Monoclinic Pt3Pd6TlCd2 from first principles

Pt3Pd6TlCd2 was built from PtPd2In (P4/mmm) by replacing In by Cd, then replacing 33.3% of the Cd by Tl in an ordered pattern.

Method
Structure relaxed by r2SCAN in a DFT program. Relaxed separately: the hybrid HSE06, PBEsol and the machine-learned potential MACE-MPA-0.

Computing times, on virtual CPUs of a shared AMD EPYC server
Method | k-points | One run
r2SCAN | 7×7×5 | 74 s on 2 CPUs
PBEsol | 7×7×5 | 2.2 min on 1 CPU
r2SCAN+rVV10+SOC | 7×7×5 | 2.8 min on 6 CPUs
HSE06 | 7×7×5 | 70 s on 12 CPUs
HSE12s | 7×7×5 | 82 s on 12 CPUs
MACE-MPA-0 | n/a | under 1 s on 1 CPU
One run is the wall time to compute the 12-atom cell from scratch, at fixed geometry with those k-points, plus any analysis of its bands, orbitals and charges, which differs between methods.

HSE06 tends to make a metal's bands too wide and its moments too large, so a GGA is often nearer to measurement. The density of states is a broadened average over interpolated bands, and can be 20% or more from the value at the Fermi level itself.

Properties
Property | r2SCAN | HSE06 | PBEsol | MACE-MPA-0
Formation energy (eV/atom) | −0.239 | −0.328 | −0.198 | −0.204
Volume per atom (Å³) | 16.17 | 16.17 | 15.79 | 16.82
Bulk modulus (GPa) | n/a | n/a | 184 | 134
Density of states within 0.4 eV of E_F (states/eV per atom) | 0.76 | 0.51 | 0.84 | n/a
Shear modulus (GPa) | n/a | n/a | 41 | 44
Debye temperature from elasticity (K) | n/a | n/a | 226 | 234

It has no band gap in r2SCAN, and the states at the Fermi level are mainly Pd d and Pt d. It has none in HSE06 or HSE12s either.

Stability
At 0 K, r2SCAN finds no imaginary vibration at the zone centre.

Structure
{"space_group": "C2/m (No. 12)", "abc_angstrom": [9.628, 5.795, 6.969], "angles": [90, 93.65, 90], "sites": [["Pd", "8j", 0.4166, 0.2497, 0.1656], ["Pd", "4f", 0.25, 0.25, 0.5], ["Tl", "2c", 0, 0, 0.5], ["Cd", "4i", 0.6662, 0, 0.1656], ["Pt", "4i", 0.1674, 0, 0.1646], ["Pt", "2d", 0, 0.5, 0.5]]}